Li2MnNiF7 (Imma)

The starting structure is that of Na2NiCrF7 (Imma), with Cr replaced by Mn, and Na replaced by Li.

Method
VASP relaxed the atoms and the lattice in PBE+U, with PBE PAW potentials (Li_sv, F, Mn_pv, Ni_pv), a 520 eV cutoff, Gaussian smearing of 0.05 eV, U = 3.9 eV on Mn d, U = 6.2 eV on Ni d and 4×4×4 k-points along the computed cell's own vectors. r2SCAN was run once at that geometry, with no U, from the same starting spins. The spins are collinear and spin–orbit coupling is left out, so no moment has an orbital part. An atom's moment is the part within a sphere round it, so the atoms' moments needn't add up to the cell's. In a test, such moments on V to Ni lay typically 0.2 to 0.4 μB from measured ordered moments. In a test, a search of spin orders like the one below ended with antiparallel spins for three in four known antiferromagnets, and with parallel ones for seven in eight ferromagnets.

Computing times, on virtual CPUs of a shared Intel Xeon server
Method | k-points | Work | Runs | Total CPU time
PBE+U (VASP) | 4×4×4 | 1 cell of 22 atoms, relaxed | 8 | 7.2 h
r2SCAN (VASP) | 4×4×4 | 1 cell of 22 atoms, fixed geometry | 1 | 1.9 h
A total includes any relaxation, mostly from another method's geometry, and further runs for band edges, spin states, other properties or references, whose cells and meshes can differ.

A machine-learned potential finds that the relaxed structure, once disturbed, distorts and gains about 44 meV per atom or more. The PBE+U formation energy is against the pure elements, each relaxed by the same method but with no U on Mn or Ni. It includes the fitted corrections of Wang et al. (2021) that the Materials Project uses: −0.462 eV for each F, −1.668 eV for each Mn and −2.541 eV for each Ni. In a test on known compounds, such values lay typically 0.05 eV per atom from measured enthalpies, and over 0.18 in one case of ten. It doesn't show whether the crystal is stable against other compounds.

Structure
The crystal is orthorhombic, Imma (No. 74), with a = 7.159 Å, b = 10.237 Å, c = 7.163 Å. These and the sites are of the conventional cell, and the computed one has 22 atoms.

Element | Site | Position | Spin moment in PBE+U (μB) | Spin moment in r2SCAN (μB)
Li | 4a | 0, 0, 0 | 0.00 | 0.00
Li | 4d | 1/4, 1/4, 3/4 | 0.00 | 0.00
F | 8h | 0, 0.5916, 0.2310 | 0.05 | 0.06
F | 4e | 0, 1/4, 0.1455 | 0.04 | 0.07
F | 16j | 0.3043, 0.1189, 0.0497 | 0.01 | 0.04
Mn | 4b | 0, 0, 1/2 | 3.85 | 3.80
Ni | 4c | 1/4, 1/4, 1/4 | 1.83 | 1.73

Results
Net spin moment of the 22-atom cell: PBE+U gives 12.00 μB, r2SCAN gives 12.00 μB
Formation energy: PBE+U gives −2.740 eV/atom
Volume: PBE+U gives 11.93 Å³ per atom

In PBE+U the state given has parallel spins, and a gap at the computed k-points. Its spins started with sizes of 5 μB on Mn and 3 μB on Ni. The crystal was first relaxed from a start with parallel spins, and two other patterns of signs were then tried at that geometry. The first state is the one given. The nearest other had antiparallel spins that don't cancel, with a net moment of 4.00 μB for this cell, and lay 3 meV per atom of Mn or Ni above it. So small a difference leaves the true order open. The relaxation kept the symmetry of the atoms and their starting spins. Any distortions of under 0.02 Å were then averaged out.